Ta5Nb2N7 (P-6m2)

The starting structure is that of TaN (P-6m2), with 2/7 of the Ta replaced by Nb in one ordered arrangement.

Method
r2SCAN: meta-GGA DFT (our DFT code), gave the structure
PBEsol: plane-wave DFT (our DFT code), relaxed for itself
PET-OMAD-S: machine-learned potential, relaxed for itself
BEEF-vdW: plane-wave DFT (VASP), relaxed for itself

Computing times, on virtual CPUs of a shared AMD EPYC server
Method | k-points | One run
r2SCAN (our DFT code) | 11×11×2 | 91 s on 1 CPU
r2SCAN (VASP) | 11×11×2 | not given
PBEsol (our DFT code) | 11×11×2 | 56 s on 1 CPU
BEEF-vdW (VASP) | 11×11×2 | not given
r2SCAN+SOC (our DFT code) | 11×11×2 | 2.2 min on 2 CPUs
HSE06 (VASP) | 4×4×1 | not given
PET-OMAD-S | n/a | under 1 s on 1 CPU
One run is the wall time to compute the 14-atom cell from scratch, at fixed geometry with those k-points, plus any analysis of its bands, orbitals and charges, which differs between methods. Semilocal runs correct the energies, forces and stresses of HSE06 (VASP) for a coarse k-mesh, and a single run's time leaves them out.

BEEF-vdW is a GGA with nonlocal correlation for dispersion forces, fitted with surface chemistry in mind.

Structure
data_Ta5Nb2N7
_symmetry_space_group_name_H-M 'P-6m2'
_symmetry_Int_Tables_number 187
_cell_length_a 2.941
_cell_length_b 2.941
_cell_length_c 20.179
_cell_angle_alpha 90
_cell_angle_beta 90
_cell_angle_gamma 120
loop_
_atom_site_label
_atom_site_fract_x
_atom_site_fract_y
_atom_site_fract_z
N1 0.6667 0.3333 0.215
N2 0.6667 0.3333 0.0708
N3 0.6667 0.3333 0.3572
N4 0.6667 0.3333 0.5
Nb1 0 0 0.1428
Ta1 0 0 0
Ta2 0 0 0.2857
Ta3 0 0 0.4285

Ta has 6 N at 2.22 to 2.23 Å; Nb has 6 N at 2.23 to 2.24 Å.

Properties
Property | Method and value
Formation energy (eV/atom) | r2SCAN gives −1.336, PBEsol gives −1.334, PET-OMAD-S gives −1.356, BEEF-vdW gives −1.083
Bulk modulus (GPa) | PBEsol gives 355, PET-OMAD-S gives 309
Shear modulus (GPa) | PBEsol gives 249, PET-OMAD-S gives 196

The hybrid HSE06 in our DFT code has no result, as its electronic state failed the program's own checks.

Stability
At 0 K, PBEsol finds no imaginary vibration at the zone centre.